Relaxed structures: W3Re

A uniaxial stress strained W3Re along [010]. Positive strain is tensile. Indices refer to the conventional cell of the ordered crystal (Immm). On the cubic axes of the simpler crystal in which W and Re aren't told apart, [010] is of the type <110>. The atoms and the rest of the lattice relaxed, so that the only stress is the imposed one.

W3Re (Immm), -1.6% uniaxial strain along [010], relaxed in r2SCAN (VASP):
{"group": "Immm", "cell": {"a": 3.169, "b": 4.389, "c": 8.958}, "sites": [["Re", "2c", 0, 0, 0.5], ["W", "2a", 0, 0, 0], ["W", "4j", 0, 0.5, 0.2528]]}

W3Re (Immm), -1.6% uniaxial strain along [010], relaxed in PBEsol (Quantum ESPRESSO):
{"group": "Immm", "cell": {"a": 3.155, "b": 4.362, "c": 8.904}, "sites": [["Re", "2c", 0, 0, 0.5], ["W", "2a", 0, 0, 0], ["W", "4j", 0, 0.5, 0.2529]]}

W3Re (Immm), -0.8% uniaxial strain along [010], relaxed in r2SCAN (VASP):
{"group": "Immm", "cell": {"a": 3.16, "b": 4.425, "c": 8.939}, "sites": [["Re", "2c", 0, 0, 0.5], ["W", "2a", 0, 0, 0], ["W", "4j", 0, 0.5, 0.2525]]}

W3Re (Immm), -0.8% uniaxial strain along [010], relaxed in PBEsol (Quantum ESPRESSO):
{"group": "Immm", "cell": {"a": 3.146, "b": 4.398, "c": 8.885}, "sites": [["Re", "2c", 0, 0, 0.5], ["W", "2a", 0, 0, 0], ["W", "4j", 0, 0.5, 0.2527]]}

W3Re (Immm), +0.8% uniaxial strain along [010], relaxed in r2SCAN (VASP):
{"group": "Immm", "cell": {"a": 3.143, "b": 4.497, "c": 8.903}, "sites": [["Re", "2c", 0, 0, 0.5], ["W", "2a", 0, 0, 0], ["W", "4j", 0, 0.5, 0.252]]}

W3Re (Immm), +0.8% uniaxial strain along [010], relaxed in PBEsol (Quantum ESPRESSO):
{"group": "Immm", "cell": {"a": 3.127, "b": 4.469, "c": 8.851}, "sites": [["Re", "2c", 0, 0, 0.5], ["W", "2a", 0, 0, 0], ["W", "4j", 0, 0.5, 0.2522]]}

W3Re (Immm), +1.6% uniaxial strain along [010], relaxed in r2SCAN (VASP):
{"group": "Immm", "cell": {"a": 3.136, "b": 4.532, "c": 8.885}, "sites": [["Re", "2c", 0, 0, 0.5], ["W", "2a", 0, 0, 0], ["W", "4j", 0, 0.5, 0.2518]]}

W3Re (Immm), +1.6% uniaxial strain along [010], relaxed in PBEsol (Quantum ESPRESSO):
{"group": "Immm", "cell": {"a": 3.118, "b": 4.504, "c": 8.834}, "sites": [["Re", "2c", 0, 0, 0.5], ["W", "2a", 0, 0, 0], ["W", "4j", 0, 0.5, 0.252]]}

W3Re (Immm), +1.6% uniaxial strain along [010], other dimensions held, relaxed in r2SCAN (VASP):
{"group": "Immm", "cell": {"a": 3.151, "b": 4.532, "c": 8.921}, "sites": [["Re", "2c", 0, 0, 0.5], ["W", "2a", 0, 0, 0], ["W", "4j", 0, 0.5, 0.2519]]}

W3Re (Immm), +1.6% uniaxial strain along [010], other dimensions held, relaxed in PBEsol (Quantum ESPRESSO):
{"group": "Immm", "cell": {"a": 3.136, "b": 4.504, "c": 8.867}, "sites": [["Re", "2c", 0, 0, 0.5], ["W", "2a", 0, 0, 0], ["W", "4j", 0, 0.5, 0.2521]]}
